Magnetic moments of Mn4Co4Si3Ge (Pm)

The starting structure is Materials Project mp-1222104.

Method
VASP relaxed the atoms and the lattice in PBE, with PBE PAW potentials (Si, Mn_pv, Co, Ge_d), a 520 eV cutoff, Gaussian smearing of 0.1 eV and 5×7×4 k-points along the computed cell's own vectors. The spins are collinear and spin–orbit coupling is left out, so no moment has an orbital part. An atom's moment is the part within a sphere round it, so the atoms' moments needn't add up to the cell's. In a test, such moments on V to Ni lay typically 0.2 to 0.4 μB from measured ordered moments. In a test, a search of spin orders like the one below ended with antiparallel spins for three in four known antiferromagnets, and with parallel ones for seven in eight ferromagnets.

Computing times, on virtual CPUs of a shared server
Method | k-points | Work | Runs | Total CPU time
PBE (VASP) | 5×7×4 | 1 cell of 12 atoms, relaxed | 6 | 3.7 h
A total includes any relaxation, mostly from another method's geometry, and further runs for band edges, spin states, other properties or references, whose cells and meshes can differ.

The PBE formation energy is against the pure elements, each relaxed by the same method, and has no fitted corrections. In a test on known compounds, such values lay typically 0.05 eV per atom from measured enthalpies, and over 0.18 in one case of ten. It doesn't show whether the crystal is stable against other compounds.

Structure
The crystal is monoclinic, Pm (No. 6), with a = 5.759 Å, b = 3.677 Å, c = 6.913 Å, β = 90.4°. These and the sites are of the conventional cell, and the computed one has 12 atoms.

Element | Site | Position | Spin moment in PBE (μB)
Si | 1a | 0.2661, 0, 0.8767 | −0.09
Si | 1a | 0.7656, 0, 0.6260 | −0.10
Si | 1b | 0.7339, 1/2, 0.1213 | −0.10
Mn | 1a | 0.5377, 0, 0.3140 | 3.01
Mn | 1a | 0.0245, 0, 0.1783 | 3.01
Mn | 1b | 0.4755, 1/2, 0.6899 | 2.99
Mn | 1b | 0.9721, 1/2, 0.8170 | 2.97
Co | 1a | 0.6570, 0, 0.9400 | 0.66
Co | 1a | 0.1517, 0, 0.5663 | 0.60
Co | 1b | 0.3448, 1/2, 0.0529 | 0.64
Co | 1b | 0.8340, 1/2, 0.4416 | 0.72
Ge | 1b | 0.2371, 1/2, 0.3761 | −0.12

Results
Property | Method and value
Net spin moment of the 12-atom cell | PBE gives 14.15 μB
Formation energy | PBE gives −0.376 eV/atom
Volume | PBE gives 12.20 Å³ per atom

In PBE the state given has parallel spins, and no gap or one of under 0.1 eV. Its spins started with sizes of 4 μB on Mn and 2.5 μB on Co. The crystal was first relaxed from a start with parallel spins, and two other patterns of signs were then tried at that geometry. The first state is the one given. The nearest other had antiparallel spins that cancel, and lay 52 meV per atom of Co or Mn above it. An order that wasn't tried may lie lower. The relaxation kept the symmetry of the atoms and their starting spins. Any distortions of under 0.02 Å were then averaged out.